Relaxed structures: Mg2TiGeO6

One point defect at a time was put into Mg2TiGeO6: Mg vacancy (site 2 of 2); Ti-on-Mg antisite (site 2 of 2); Ge interstitial. The perfect cell has 40 atoms. Its lattice was held, and the atoms relaxed.

A neutral Mg vacancy (site 2 of 2) in Mg2TiGeO6 (R3), 40-atom cell, spin-polarized, relaxed in r2SCAN:
{"group": "R3", "cell": {"a": 10.016, "c": 13.768}, "sites": [["Ge", "3a", 0, 0, 0.1477], ["Ge", "9b", 0.0076, 0.4998, 0.1509], ["Mg", "3a", 0, 0, 0.3573], ["Mg", "9b", 0.0006, 0.5002, 0.6459], ["Mg", "9b", 0.0079, 0.5032, 0.3563], ["O", "9b", 0.0063, 0.1519, 0.2433], ["O", "9b", 0.0064, 0.6513, 0.2454], ["O", "9b", 0.0129, 0.1981, 0.5766], ["O", "9b", 0.0184, 0.8459, 0.0864], ["O", "9b", 0.0197, 0.347, 0.0844], ["O", "9b", 0.1542, 0.6729, 0.0877], ["O", "9b", 0.1695, 0.1543, 0.7595], ["O", "9b", 0.1735, 0.4905, 0.5758], ["Ti", "3a", 0, 0, 0.85], ["Ti", "9b", 0.0002, 0.5007, 0.8545]]}

A neutral Mg vacancy (site 2 of 2) in Mg2TiGeO6 (R3), 40-atom cell, spin-polarized, relaxed in PBEsol:
{"group": "R3", "cell": {"a": 10.033, "c": 13.773}, "sites": [["Ge", "3a", 0, 0, 0.1477], ["Ge", "9b", 0.0051, 0.4987, 0.1504], ["Mg", "3a", 0, 0, 0.3577], ["Mg", "9b", 0.0018, 0.5002, 0.645], ["Mg", "9b", 0.0105, 0.5056, 0.3572], ["O", "9b", 0.0069, 0.1522, 0.2437], ["O", "9b", 0.0081, 0.653, 0.2465], ["O", "9b", 0.0128, 0.1996, 0.5767], ["O", "9b", 0.0185, 0.8451, 0.0868], ["O", "9b", 0.0204, 0.3461, 0.0845], ["O", "9b", 0.1545, 0.6738, 0.0883], ["O", "9b", 0.168, 0.1505, 0.7582], ["O", "9b", 0.1752, 0.4906, 0.5763], ["Ti", "3a", 0, 0, 0.8451], ["Ti", "9b", 0.001, 0.5024, 0.8546]]}

A neutral Ti-on-Mg antisite (site 2 of 2) in Mg2TiGeO6 (R3), 40-atom cell, spin-polarized, relaxed in r2SCAN:
{"group": "R3", "cell": {"a": 10.016, "c": 13.768}, "sites": [["Ge", "3a", 0, 0, 0.151], ["Ge", "9b", 0.001, 0.5012, 0.1503], ["Mg", "3a", 0, 0, 0.3586], ["Mg", "9b", 0.1663, 0.3336, 0.9779], ["Mg", "9b", 0.1693, 0.3405, 0.6913], ["O", "9b", 0.0045, 0.6514, 0.2431], ["O", "9b", 0.0061, 0.1524, 0.2443], ["O", "9b", 0.0132, 0.1814, 0.5803], ["O", "9b", 0.0211, 0.3495, 0.0879], ["O", "9b", 0.0223, 0.85, 0.0869], ["O", "9b", 0.1527, 0.6721, 0.0874], ["O", "9b", 0.164, 0.152, 0.7513], ["O", "9b", 0.1714, 0.4821, 0.5759], ["Ti", "3a", 0, 0, 0.6522], ["Ti", "3a", 0, 0, 0.8491], ["Ti", "9b", 0.001, 0.5015, 0.853]]}

A neutral Ti-on-Mg antisite (site 2 of 2) in Mg2TiGeO6 (R3), 40-atom cell, spin-polarized, relaxed in PBEsol:
{"group": "R3", "cell": {"a": 10.033, "c": 13.773}, "sites": [["Ge", "3a", 0, 0, 0.1509], ["Ge", "9b", 0.0011, 0.5014, 0.1497], ["Mg", "3a", 0, 0, 0.3589], ["Mg", "9b", 0.1663, 0.3337, 0.9776], ["Mg", "9b", 0.1692, 0.3401, 0.6917], ["O", "9b", 0.0047, 0.6516, 0.2431], ["O", "9b", 0.0072, 0.1532, 0.2448], ["O", "9b", 0.0127, 0.1799, 0.5805], ["O", "9b", 0.0215, 0.3489, 0.0881], ["O", "9b", 0.0229, 0.8495, 0.087], ["O", "9b", 0.1531, 0.6734, 0.0872], ["O", "9b", 0.1618, 0.15, 0.7509], ["O", "9b", 0.1726, 0.4831, 0.5761], ["Ti", "3a", 0, 0, 0.6512], ["Ti", "3a", 0, 0, 0.8496], ["Ti", "9b", 0.0008, 0.5015, 0.8531]]}

A neutral Ge interstitial in Mg2TiGeO6 (R3), 40-atom cell, relaxed in r2SCAN:
{"group": "R3", "cell": {"a": 10.016, "c": 13.768}, "sites": [["Ge", "3a", 0, 0, 0.0349], ["Ge", "3a", 0, 0, 0.1953], ["Ge", "9b", 0.1617, 0.3362, 0.4796], ["Mg", "3a", 0, 0, 0.384], ["Mg", "3a", 0, 0, 0.6461], ["Mg", "9b", 0.0139, 0.5062, 0.3525], ["Mg", "9b", 0.1686, 0.8274, 0.9746], ["O", "9b", 0.0026, 0.8198, 0.4206], ["O", "9b", 0.0051, 0.6503, 0.2397], ["O", "9b", 0.01, 0.1804, 0.5734], ["O", "9b", 0.0209, 0.8217, 0.0751], ["O", "9b", 0.0214, 0.3424, 0.0847], ["O", "9b", 0.0245, 0.1676, 0.2579], ["O", "9b", 0.1579, 0.4743, 0.5711], ["O", "9b", 0.1607, 0.1418, 0.7519], ["Ti", "3a", 0, 0, 0.8555], ["Ti", "9b", 0.1636, 0.8237, 0.1806]]}
